Relaxed structures: TiAgCu4

In TiAgCu4, every Ti atom was replaced by Al, Nb or Ta. Each began in the structure of TiAgCu4, and the atoms and the lattice relaxed within its symmetry.

TiAgCu4 (F-43m), relaxed in LDA (Quantum ESPRESSO):
{"group": "F-43m", "cell": {"a": 6.689}, "sites": [["Ag", "4c", 0.25, 0.25, 0.25], ["Cu", "16e", 0.125, 0.125, 0.625], ["Ti", "4a", 0, 0, 0]]}

TiAgCu4 (F-43m), relaxed in vdW-DF (SIESTA):
{"group": "F-43m", "cell": {"a": 7.001}, "sites": [["Ag", "4c", 0.25, 0.25, 0.25], ["Cu", "16e", 0.125, 0.125, 0.625], ["Ti", "4a", 0, 0, 0]]}

AlAgCu4 (F-43m), relaxed in PBEsol (our DFT code):
{"group": "F-43m", "cell": {"a": 6.789}, "sites": [["Ag", "4d", 0.25, 0.25, 0.75], ["Al", "4a", 0, 0, 0], ["Cu", "16e", 0.1252, 0.1252, 0.3748]]}

AlAgCu4 (F-43m), relaxed in LDA (Quantum ESPRESSO):
{"group": "F-43m", "cell": {"a": 6.704}, "sites": [["Ag", "4c", 0.25, 0.25, 0.25], ["Al", "4a", 0, 0, 0], ["Cu", "16e", 0.1252, 0.1252, 0.6252]]}

AlAgCu4 (F-43m), relaxed in r2SCAN+SOC (our DFT code):
{"group": "F-43m", "cell": {"a": 6.817}, "sites": [["Ag", "4c", 0.25, 0.25, 0.25], ["Al", "4a", 0, 0, 0], ["Cu", "16e", 0.1253, 0.1253, 0.6253]]}

AlAgCu4 (F-43m), relaxed in r2SCAN-L (VASP):
{"group": "F-43m", "cell": {"a": 6.868}, "sites": [["Ag", "4c", 0.25, 0.25, 0.25], ["Al", "4a", 0, 0, 0], ["Cu", "16e", 0.1253, 0.1253, 0.6253]]}

AlAgCu4 (F-43m), relaxed in HSE06 (our DFT code):
{"group": "F-43m", "cell": {"a": 6.904}, "sites": [["Ag", "4c", 0.25, 0.25, 0.25], ["Al", "4a", 0, 0, 0], ["Cu", "16e", 0.1253, 0.1253, 0.6253]]}

NbAgCu4 (F-43m), relaxed in LDA (Quantum ESPRESSO):
{"group": "F-43m", "cell": {"a": 6.719}, "sites": [["Ag", "4c", 0.25, 0.25, 0.25], ["Cu", "16e", 0.1249, 0.1249, 0.6249], ["Nb", "4a", 0, 0, 0]]}

NbAgCu4 (F-43m), relaxed in r2SCAN+SOC (our DFT code):
{"group": "F-43m", "cell": {"a": 6.833}, "sites": [["Ag", "4c", 0.25, 0.25, 0.25], ["Cu", "16e", 0.125, 0.125, 0.625], ["Nb", "4a", 0, 0, 0]]}

NbAgCu4 (F-43m), relaxed in r2SCAN-L (VASP):
{"group": "F-43m", "cell": {"a": 6.881}, "sites": [["Ag", "4c", 0.25, 0.25, 0.25], ["Cu", "16e", 0.125, 0.125, 0.625], ["Nb", "4a", 0, 0, 0]]}

TaAgCu4 (F-43m), relaxed in LDA (Quantum ESPRESSO):
{"group": "F-43m", "cell": {"a": 6.704}, "sites": [["Ag", "4d", 0.25, 0.25, 0.75], ["Cu", "16e", 0.125, 0.125, 0.375], ["Ta", "4a", 0, 0, 0]]}

TaAgCu4 (F-43m), relaxed in r2SCAN+SOC (our DFT code):
{"group": "F-43m", "cell": {"a": 6.811}, "sites": [["Ag", "4d", 0.25, 0.25, 0.75], ["Cu", "16e", 0.125, 0.125, 0.375], ["Ta", "4a", 0, 0, 0]]}

TaAgCu4 (F-43m), relaxed in r2SCAN-L (VASP):
{"group": "F-43m", "cell": {"a": 6.859}, "sites": [["Ag", "4c", 0.25, 0.25, 0.25], ["Cu", "16e", 0.1251, 0.1251, 0.6251], ["Ta", "4a", 0, 0, 0]]}

TaAgCu4 (F-43m), relaxed in vdW-DF (SIESTA):
{"group": "F-43m", "cell": {"a": 6.981}, "sites": [["Ag", "4c", 0.25, 0.25, 0.25], ["Cu", "16e", 0.1251, 0.1251, 0.6251], ["Ta", "4a", 0, 0, 0]]}
